IrNiSi2 (Pm)

This crystal was derived from PtNiSi2 (Pm; itself made from NiSi by substitution) by replacing Pt by Ir.

How was it computed?
PBEsol: plane-wave DFT (VASP), gave the structure
MACE-MPA-0: machine-learned potential, relaxed for itself

Computing times, on virtual CPUs of a shared server
Method | k-points | Work | Runs | Total CPU time
PBEsol (VASP) | 4×10×4 | 3 cells of 16 atoms, relaxed | 23 | 3.9 h
r2SCAN (VASP) | 4×10×4 | 3 cells of 16 atoms, fixed geometry | 12 | 4 h
MACE-MPA-0 | n/a | 3 cells of 16 atoms, relaxed, some with phonons and elastic constants | 365 | 7.6 min
This crystal was computed as one of a series. A total includes any relaxation, mostly from another method's geometry, and further runs for band edges, spin states, other properties or references, whose cells and meshes can differ.

The properties listed below are for a state with no moment on Ni. The density of states is a broadened average over interpolated bands, and can be 20% or more from the value at the Fermi level itself.

Where are the atoms?
The crystal is monoclinic (Pm). Its primitive cell in POSCAR format:
IrNiSi2
1.0
7.8592 0 -0.1193
0 3.4199 0
-0.7468 0 7.8368
Si Ni Ir
8 4 4
Direct
0.1147 0.5 0.7086
0.8771 0 0.3
0.7046 0.5 0.62
0.299 0 0.3766
0.619 0.5 0.1919
0.3784 0 0.8105
0.2056 0.5 0.1135
0.8016 0 0.8764
0.9054 0 0.6077
0.4036 0 0.0968
0.5953 0.5 0.8991
0.1017 0 0.9061
0.0918 0.5 0.4018
0.601 0 0.4008
0.4005 0.5 0.608
0.9004 0.5 0.0822

What does the calculation predict?
Property | Method and value
Formation energy (eV/atom) | PBEsol gives −0.664, MACE-MPA-0 gives −0.600
Volume per atom (Å³) | PBEsol gives 13.15, MACE-MPA-0 gives 13.41
Bulk modulus (GPa) | MACE-MPA-0 gives 178
Density of states within 0.4 eV of E_F (states/eV per atom) | PBEsol gives 0.29

It has no band gap in PBEsol.

What is known of its stability?
At 0 K, MACE-MPA-0 finds no imaginary vibration in a supercell of 64 atoms.